Relaxed structures: Sn

Films of Sn with (100) faces were cut to different thicknesses. Each has the bulk's composition, and bare surfaces. The in-plane lattice was held at the bulk's, and all atoms relaxed.

Sn (I41/amd), relaxed in LDA (VASP):
{"group": "I4_1/amd", "origin": 2, "cell": {"a": 5.781, "c": 3.135}, "sites": [["Sn", "4a", 0, 0.25, 0.875]]}

The (100) surface of Sn (I41/amd), 8.7 Å film, relaxed in LDA (VASP):
6
Lattice="5.7813 0 0 0 3.1347 0 0 0 18.7813" pbc="T T F"
Sn 2.891 1.637 6.487
Sn 0 2.281 6.487
Sn 2.891 0.852 9.391
Sn 0 3.066 9.391
Sn 2.891 1.637 12.294
Sn 0 2.281 12.294

The (100) surface of Sn (I41/amd), 11.6 Å film, relaxed in LDA (VASP):
8
Lattice="5.7813 0 0 0 3.1347 0 0 0 21.6719" pbc="T T F"
Sn 2.891 1.452 6.496
Sn 0 2.467 6.496
Sn 2.891 0.866 9.372
Sn 0 3.052 9.372
Sn 2.891 1.485 12.3
Sn 0 2.434 12.3
Sn 2.891 0.899 15.176
Sn 0 3.019 15.176

The (100) surface of Sn (I41/amd), 14.5 Å film, relaxed in LDA (VASP):
10
Lattice="5.7813 0 0 0 3.1347 0 0 0 24.5626" pbc="T T F"
Sn 2.891 1.505 6.48
Sn 0 2.413 6.48
Sn 2.891 0.875 9.372
Sn 0 3.043 9.372
Sn 2.891 1.488 12.281
Sn 0 2.431 12.281
Sn 2.891 0.875 15.19
Sn 0 3.043 15.19
Sn 2.891 1.505 18.083
Sn 0 2.413 18.083

The (100) surface of Sn (I41/amd), 17.3 Å film, relaxed in LDA (VASP):
12
Lattice="5.7813 0 0 0 3.1347 0 0 0 27.4532" pbc="T T F"
Sn 2.891 1.465 6.466
Sn 0 2.453 6.466
Sn 2.891 0.88 9.353
Sn 0 3.039 9.353
Sn 2.891 1.504 12.29
Sn 0 2.414 12.29
Sn 2.891 0.847 15.163
Sn 0 3.072 15.163
Sn 2.891 1.471 18.1
Sn 0 2.447 18.1
Sn 2.891 0.886 20.987
Sn 0 3.033 20.987
